Relaxed structures: Ti3Pt5

One point defect at a time was put into Ti3Pt5: Pt vacancy (next to 2 Pt and 8 Ti); Pt vacancy (next to 5 Pt and 5 Ti). The perfect cell has 32 atoms. Its lattice was held, and the atoms relaxed.

A neutral Pt vacancy (next to 2 Pt and 8 Ti) in Ti3Pt5 (P4/mmm), 32-atom cell, relaxed in r2SCAN:
{"group": "I4/mmm", "cell": {"a": 6.635, "c": 22.717}, "sites": [["Pt", "2b", 0, 0, 0.5], ["Pt", "4c", 0, 0.5, 0], ["Pt", "4e", 0, 0, 0.1171], ["Pt", "4e", 0, 0, 0.3809], ["Pt", "8g", 0, 0.5, 0.1193], ["Pt", "16m", 0.2497, 0.2497, 0.1901], ["Ti", "4d", 0, 0.5, 0.25], ["Ti", "4e", 0, 0, 0.2505], ["Ti", "16m", 0.2464, 0.2464, 0.0679]]}

A neutral Pt vacancy (next to 2 Pt and 8 Ti) in Ti3Pt5 (P4/mmm), 32-atom cell, relaxed in PBEsol:
{"group": "I4/mmm", "cell": {"a": 6.598, "c": 22.55}, "sites": [["Pt", "2b", 0, 0, 0.5], ["Pt", "4c", 0, 0.5, 0], ["Pt", "4e", 0, 0, 0.1183], ["Pt", "4e", 0, 0, 0.381], ["Pt", "8g", 0, 0.5, 0.1195], ["Pt", "16m", 0.2488, 0.2488, 0.3101], ["Ti", "4d", 0, 0.5, 0.25], ["Ti", "4e", 0, 0, 0.2496], ["Ti", "16m", 0.2462, 0.2462, 0.0676]]}

A neutral Pt vacancy (next to 5 Pt and 5 Ti) in Ti3Pt5 (P4/mmm), 32-atom cell, relaxed in r2SCAN:
{"group": "I4mm", "cell": {"a": 6.635, "c": 22.717}, "sites": [["Pt", "2a", 0, 0, 0.1995], ["Pt", "2a", 0, 0, 0.6921], ["Pt", "2a", 0, 0, 0.8121], ["Pt", "4b", 0, 0.5, 0.189], ["Pt", "4b", 0, 0.5, 0.3089], ["Pt", "8c", 0.2394, 0.2394, 0.3777], ["Pt", "8c", 0.2463, 0.2463, 0.9996], ["Pt", "8c", 0.2481, 0.2481, 0.1202], ["Ti", "2a", 0, 0, 0.0682], ["Ti", "2a", 0, 0, 0.4344], ["Ti", "2a", 0, 0, 0.5702], ["Ti", "2a", 0, 0, 0.9273], ["Ti", "4b", 0, 0.5, 0.069], ["Ti", "4b", 0, 0.5, 0.4293], ["Ti", "8c", 0.2482, 0.2482, 0.251]]}

A neutral Pt vacancy (next to 5 Pt and 5 Ti) in Ti3Pt5 (P4/mmm), 32-atom cell, relaxed in PBEsol:
{"group": "I4mm", "cell": {"a": 6.598, "c": 22.55}, "sites": [["Pt", "2a", 0, 0, 0.1981], ["Pt", "2a", 0, 0, 0.692], ["Pt", "2a", 0, 0, 0.8122], ["Pt", "4b", 0, 0.5, 0.1889], ["Pt", "4b", 0, 0.5, 0.3091], ["Pt", "8c", 0.2386, 0.2386, 0.3775], ["Pt", "8c", 0.245, 0.245, 0.9996], ["Pt", "8c", 0.249, 0.249, 0.1205], ["Ti", "2a", 0, 0, 0.0688], ["Ti", "2a", 0, 0, 0.435], ["Ti", "2a", 0, 0, 0.5697], ["Ti", "2a", 0, 0, 0.9275], ["Ti", "4b", 0, 0.5, 0.0686], ["Ti", "4b", 0, 0.5, 0.4297], ["Ti", "8c", 0.248, 0.248, 0.2509]]}
